Crystal record: NbZn (P21/m)

This crystal was built from MoZn (P21/m) by replacing Mo by Nb.

We optimised the atoms and lattice with plane-wave r2SCAN in our DFT code, keeping the symmetry. For comparison we relaxed it with PBEsol (our DFT code).

Computing times, on virtual CPUs of a shared AMD EPYC server
Method | k-points | One run
r2SCAN (our DFT code) | 15×9×8 | 65 s on 1 CPU
PBEsol (our DFT code) | 15×9×8 | 54 s on 1 CPU
r2SCAN-L (VASP) | 15×9×8 | not given
r2SCAN+rVV10 (VASP) | 15×9×8 | not given
HSE06 (our DFT code) | 12×7×7 | 43 s on 4 CPUs
PBEsol+DMFT (w2dynamics) | 14×10×8 | not given
One run is the wall time to compute the 4-atom cell from scratch, at fixed geometry with those k-points, plus any analysis of its bands, orbitals and charges, which differs between methods. DMFT's k-points and times are for primitive cells, which can have fewer atoms, and one run covers its bands and all the iterations of its loop.

The plasma energy is the unscreened one, from the bands' slopes on the Fermi surface, which was sampled on a fine grid of its own, and not on the k-mesh. It is not the plasmon's energy, which is shifted by transitions between bands. Among metals that have been measured, Drude fits to optical data mostly come within 10% of such values for simple and noble metals. They are up to about 40% lower for transition metals and their compounds, and lower still for strongly correlated ones. The mean over directions is a root mean square. The resistivity is only the part that phonons cause in a perfect, ordered crystal, by the Boltzmann equation with harmonic phonons and no thermal expansion. In tests, half of 74 compounds measured 1.1 to 2 times r2SCAN's value, or 1.2 to 2.1 times PBEsol's, in part from their defects. A quarter measured more, carbides often several times as much, and a few about a third less than was computed. The mean over directions is the inverse of the mean conductivity, and is near a polycrystal's value.

Method | Formation energy (eV/atom) | Volume per atom (Å³) | Resistivity from phonons at 300 K (mean over directions), in μΩ cm | Drude plasma energy (mean over directions), in eV
r2SCAN | −0.071 | 15.96 | 31.7 | 4.01
PBEsol | −0.043 | 15.60 | 30.0 | 4.11

It has no band gap in r2SCAN, and the states at the Fermi level are mainly Nb d. It has none in HSE06 either. Dynamical mean-field theory (PBEsol+DMFT in w2dynamics; U = 3 eV and J = 0.48 eV on Nb d) describes the paramagnet at 600 K. Such results depend on U and J. The paramagnet is a Fermi liquid. It has a mass enhancement of 1.1 and no large unscreened d moment.

At 0 K, r2SCAN finds no imaginary vibration in a supercell of 120 atoms.

data_NbZn
_symmetry_space_group_name_H-M 'P21/m'
_symmetry_Int_Tables_number 11
_cell_length_a 2.834
_cell_length_b 4.514
_cell_length_c 5.005
_cell_angle_alpha 90
_cell_angle_beta 94.18
_cell_angle_gamma 90
loop_
_atom_site_label
_atom_site_fract_x
_atom_site_fract_y
_atom_site_fract_z
Zn1 0.4942 0.75 0.1511
Nb1 0.0917 0.25 0.3417